Crystal record: In2BAl2N5 (R3m)

This crystal was built from In2GaAl2N5 (R3m; itself made from AlN by substitution) by replacing Ga by B.

Quantum ESPRESSO relaxed the cell in PBE, with PseudoDojo 0.4.1 norm-conserving PBE pseudopotentials, cutoffs of 80 Ry for the orbitals and 320 Ry for the density, and Gaussian smearing of 0.02 eV. That geometry also served for r2SCAN (VASP). A copy was also relaxed with the machine-learned potential PET-OMat-S.

Computing times, on virtual CPUs of a shared server
Method | k-points | One run
PBE (Quantum ESPRESSO) | 8×8×8 | 2.7 min on 6 CPUs
r2SCAN (VASP) | 8×8×8 | not given
PET-OMat-S | n/a | under 1 s on 1 CPU
One run is the wall time to compute the 10-atom cell from scratch, at fixed geometry with those k-points, plus any analysis of its bands, orbitals and charges, which differs between methods.

A machine-learned potential finds that this structure, once disturbed, distorts and gains at least 172 meV per atom.

The crystal is trigonal (R3m). Its primitive cell in fractional coordinates:
a, b, c = 3.203, 3.203, 13.407 Å; α, β, γ = 90°, 96.86°, 120°
N 0.695 0.3475 0.0425
N 0.5205 0.7603 0.2808
N 0.3112 0.1556 0.4668
N 0.0794 0.5397 0.6191
N 0.9047 0.9524 0.8571
Al 0.9975 0.9988 0.9963
Al 0.6132 0.8066 0.4198
B 0.3863 0.1931 0.5794
In 0.8038 0.4019 0.2057
In 0.1883 0.5942 0.7825

At 0 K, PET-OMat-S finds it unstable, with imaginary vibration at the zone centre (down to 130i cm⁻¹).

Property | Method and value
Band gap (eV) | PBE gives 0.72, r2SCAN gives 1.01
Formation energy (eV/atom) | PBE gives −0.369, PET-OMat-S gives −0.433
Volume per atom (Å³) | PBE gives 11.80, PET-OMat-S gives 11.79
Harmonic-mean electron mass (m_e) | PBE gives 0.174
Harmonic-mean hole mass (m_e) | PBE gives 0.51

In PBE the gap is direct; the valence edge is mainly N p. Local-orbital LDA in the program CP2K disagrees on the formation energy, giving −0.722 eV/atom.